Relaxed structures: Ba2GaSn6

In Ba2GaSn6, one Ga atom in 4 was replaced by Al, Si or Ge. All runs used one cell of 36 atoms, in which the atoms and the lattice relaxed.

Ba2GaSn6 (Fm-3m), relaxed in r2SCAN:
{"group": "Fm-3m", "cell": {"a": 10.405}, "sites": [["Ba", "8c", 0.25, 0.25, 0.25], ["Ga", "4a", 0, 0, 0], ["Sn", "24e", 0, 0, 0.288]]}

Ba2GaSn6 (Fm-3m), relaxed in PBEsol:
{"group": "Fm-3m", "cell": {"a": 10.206}, "sites": [["Ba", "8c", 0.25, 0.25, 0.25], ["Ga", "4a", 0, 0, 0], ["Sn", "24e", 0, 0, 0.2838]]}

Ba2GaSn6 (Fm-3m), relaxed in r2SCAN+SOC:
{"group": "Fm-3m", "cell": {"a": 10.406}, "sites": [["Ba", "8c", 0.25, 0.25, 0.25], ["Ga", "4a", 0, 0, 0], ["Sn", "24e", 0, 0, 0.2881]]}

Ba2GaSn6 (Fm-3m), relaxed in HSE06:
{"group": "Fm-3m", "cell": {"a": 10.395}, "sites": [["Ba", "8c", 0.25, 0.25, 0.25], ["Ga", "4a", 0, 0, 0], ["Sn", "24e", 0, 0, 0.2882]]}

Ba2GaSn6 (Fm-3m), relaxed in HSE12:
{"group": "Fm-3m", "cell": {"a": 10.394}, "sites": [["Ba", "8c", 0.25, 0.25, 0.25], ["Ga", "4a", 0, 0, 0], ["Sn", "24e", 0, 0, 0.289]]}

Al substituting for Ga in Ba2GaSn6 (Fm-3m), 1 in 4, relaxed in r2SCAN:
{"group": "Pm-3m", "cell": {"a": 10.361}, "sites": [["Al", "1a", 0, 0, 0], ["Ba", "8g", 0.2503, 0.2503, 0.2503], ["Ga", "3c", 0, 0.5, 0.5], ["Sn", "6e", 0, 0, 0.2847], ["Sn", "6f", 0.2865, 0.5, 0.5], ["Sn", "12h", 0, 0.2133, 0.5]]}

Al substituting for Ga in Ba2GaSn6 (Fm-3m), 1 in 4, relaxed in PBEsol:
{"group": "Pm-3m", "cell": {"a": 10.187}, "sites": [["Al", "1a", 0, 0, 0], ["Ba", "8g", 0.2502, 0.2502, 0.2502], ["Ga", "3c", 0, 0.5, 0.5], ["Sn", "6e", 0, 0, 0.2825], ["Sn", "6f", 0.2827, 0.5, 0.5], ["Sn", "12h", 0, 0.2173, 0.5]]}

Al substituting for Ga in Ba2GaSn6 (Fm-3m), 1 in 4, relaxed in r2SCAN+SOC:
{"group": "Pm-3m", "cell": {"a": 10.358}, "sites": [["Al", "1a", 0, 0, 0], ["Ba", "8g", 0.2503, 0.2503, 0.2503], ["Ga", "3c", 0, 0.5, 0.5], ["Sn", "6e", 0, 0, 0.2845], ["Sn", "6f", 0.2865, 0.5, 0.5], ["Sn", "12h", 0, 0.2133, 0.5]]}

Al substituting for Ga in Ba2GaSn6 (Fm-3m), 1 in 4, relaxed in HSE06:
{"group": "Pm-3m", "cell": {"a": 10.341}, "sites": [["Al", "1a", 0, 0, 0], ["Ba", "8g", 0.2503, 0.2503, 0.2503], ["Ga", "3c", 0, 0.5, 0.5], ["Sn", "6e", 0, 0, 0.2844], ["Sn", "6f", 0.2865, 0.5, 0.5], ["Sn", "12h", 0, 0.2131, 0.5]]}

Al substituting for Ga in Ba2GaSn6 (Fm-3m), 1 in 4, relaxed in HSE12:
{"group": "Pm-3m", "cell": {"a": 10.333}, "sites": [["Al", "1a", 0, 0, 0], ["Ba", "8g", 0.2503, 0.2503, 0.2503], ["Ga", "3c", 0, 0.5, 0.5], ["Sn", "6e", 0, 0, 0.2849], ["Sn", "6f", 0.2871, 0.5, 0.5], ["Sn", "12h", 0, 0.2125, 0.5]]}

Si substituting for Ga in Ba2GaSn6 (Fm-3m), 1 in 4, relaxed in r2SCAN (doubtful: the k-mesh, or the interpolation on it, may be too coarse):
{"group": "Pm-3m", "cell": {"a": 10.374}, "sites": [["Ba", "8g", 0.2505, 0.2505, 0.2505], ["Ga", "3c", 0, 0.5, 0.5], ["Si", "1a", 0, 0, 0], ["Sn", "6e", 0, 0, 0.2845], ["Sn", "6f", 0.2877, 0.5, 0.5], ["Sn", "12h", 0, 0.2129, 0.5]]}

Si substituting for Ga in Ba2GaSn6 (Fm-3m), 1 in 4, relaxed in PBEsol (doubtful: the k-mesh, or the interpolation on it, may be too coarse):
{"group": "Pm-3m", "cell": {"a": 10.191}, "sites": [["Ba", "8g", 0.2506, 0.2506, 0.2506], ["Ga", "3c", 0, 0.5, 0.5], ["Si", "1a", 0, 0, 0], ["Sn", "6e", 0, 0, 0.2799], ["Sn", "6f", 0.2839, 0.5, 0.5], ["Sn", "12h", 0, 0.2164, 0.5]]}

Si substituting for Ga in Ba2GaSn6 (Fm-3m), 1 in 4, relaxed in r2SCAN+SOC (doubtful: the k-mesh, or the interpolation on it, may be too coarse):
{"group": "Pm-3m", "cell": {"a": 10.372}, "sites": [["Ba", "8g", 0.2505, 0.2505, 0.2505], ["Ga", "3c", 0, 0.5, 0.5], ["Si", "1a", 0, 0, 0], ["Sn", "6e", 0, 0, 0.2844], ["Sn", "6f", 0.2878, 0.5, 0.5], ["Sn", "12h", 0, 0.2128, 0.5]]}

Si substituting for Ga in Ba2GaSn6 (Fm-3m), 1 in 4, relaxed in HSE06 (doubtful: the k-mesh, or the interpolation on it, may be too coarse):
{"group": "Pm-3m", "cell": {"a": 10.35}, "sites": [["Ba", "8g", 0.2506, 0.2506, 0.2506], ["Ga", "3c", 0, 0.5, 0.5], ["Si", "1a", 0, 0, 0], ["Sn", "6e", 0, 0, 0.2839], ["Sn", "6f", 0.2876, 0.5, 0.5], ["Sn", "12h", 0, 0.2128, 0.5]]}

Si substituting for Ga in Ba2GaSn6 (Fm-3m), 1 in 4, relaxed in HSE12 (doubtful: the k-mesh, or the interpolation on it, may be too coarse):
{"group": "Pm-3m", "cell": {"a": 10.342}, "sites": [["Ba", "8g", 0.2506, 0.2506, 0.2506], ["Ga", "3c", 0, 0.5, 0.5], ["Si", "1a", 0, 0, 0], ["Sn", "6e", 0, 0, 0.285], ["Sn", "6f", 0.2883, 0.5, 0.5], ["Sn", "12h", 0, 0.2123, 0.5]]}

Ge substituting for Ga in Ba2GaSn6 (Fm-3m), 1 in 4, relaxed in r2SCAN (doubtful: the k-mesh, or the interpolation on it, may be too coarse):
{"group": "Pm-3m", "cell": {"a": 10.393}, "sites": [["Ba", "8g", 0.2501, 0.2501, 0.2501], ["Ga", "3c", 0, 0.5, 0.5], ["Ge", "1a", 0, 0, 0], ["Sn", "6e", 0, 0, 0.29], ["Sn", "6f", 0.288, 0.5, 0.5], ["Sn", "12h", 0, 0.214, 0.5]]}

Ge substituting for Ga in Ba2GaSn6 (Fm-3m), 1 in 4, relaxed in PBEsol (doubtful: the k-mesh, or the interpolation on it, may be too coarse):
{"group": "Pm-3m", "cell": {"a": 10.218}, "sites": [["Ba", "8g", 0.25, 0.25, 0.25], ["Ga", "3c", 0, 0.5, 0.5], ["Ge", "1a", 0, 0, 0], ["Sn", "6e", 0, 0, 0.2863], ["Sn", "6f", 0.2845, 0.5, 0.5], ["Sn", "12h", 0, 0.2172, 0.5]]}

Ge substituting for Ga in Ba2GaSn6 (Fm-3m), 1 in 4, relaxed in r2SCAN+SOC (doubtful: the k-mesh, or the interpolation on it, may be too coarse):
{"group": "Pm-3m", "cell": {"a": 10.393}, "sites": [["Ba", "8g", 0.2501, 0.2501, 0.2501], ["Ga", "3c", 0, 0.5, 0.5], ["Ge", "1a", 0, 0, 0], ["Sn", "6e", 0, 0, 0.2899], ["Sn", "6f", 0.288, 0.5, 0.5], ["Sn", "12h", 0, 0.2139, 0.5]]}

Ge substituting for Ga in Ba2GaSn6 (Fm-3m), 1 in 4, relaxed in HSE06 (doubtful: the k-mesh, or the interpolation on it, may be too coarse):
{"group": "Pm-3m", "cell": {"a": 10.371}, "sites": [["Ba", "8g", 0.2501, 0.2501, 0.2501], ["Ga", "3c", 0, 0.5, 0.5], ["Ge", "1a", 0, 0, 0], ["Sn", "6e", 0, 0, 0.2897], ["Sn", "6f", 0.2879, 0.5, 0.5], ["Sn", "12h", 0, 0.214, 0.5]]}

Ge substituting for Ga in Ba2GaSn6 (Fm-3m), 1 in 4, relaxed in HSE12 (doubtful: the k-mesh, or the interpolation on it, may be too coarse):
{"group": "Pm-3m", "cell": {"a": 10.362}, "sites": [["Ba", "8g", 0.2502, 0.2502, 0.2502], ["Ga", "3c", 0, 0.5, 0.5], ["Ge", "1a", 0, 0, 0], ["Sn", "6e", 0, 0, 0.2905], ["Sn", "6f", 0.2885, 0.5, 0.5], ["Sn", "12h", 0, 0.2135, 0.5]]}
